Relaxed structures: BaScB2O6

One point defect at a time was put into BaScB2O6: B vacancy; Sc interstitial. The perfect cell has 30 atoms. Its lattice was held, and the atoms relaxed.

A neutral Sc interstitial in BaScB2O6 (R-3), 30-atom cell, relaxed in PBEsol:
31
Lattice="2.5819 1.4907 5.5819 -5.1638 -2.9813 5.5819 0 -8.944 0" pbc="T T T"
O -1.046 -7.269 1.427
B 0.098 -2.771 1.639
O -0.626 -1.549 1.637
O -0.551 -3.994 1.67
Sc 0.36 -8.645 2.09
Sc -2.584 -10.426 2.807
Sc -0.153 -5.675 2.752
O -0.118 -7.642 3.938
O 0.997 -0.713 3.859
O 1.275 -4.948 3.955
B -2.629 -4.458 4.038
O -2.461 -3.105 4.028
O -1.533 -5.29 4.134
B -0.178 -9.003 4.253
O -1.343 -9.632 4.438
Ba -0.088 -3.031 5.433
Ba -2.593 -7.397 5.494
O -2.882 -2.957 7.036
O -0.286 -7.33 7.129
B 0.149 -6.042 7.126
O -3.7 -5.696 7.209
O -0.71 -4.979 7.226
B -2.537 -1.592 7.175
O -1.268 -1.162 7.229
O -3.669 -9.759 7.403
Sc -2.37 -4.652 8.354
O -1.521 -8.231 9.546
B -2.611 -7.399 9.578
O -1.305 -3.516 9.652
O -2.426 -6.06 9.786
Ba -2.689 -10.376 10.22
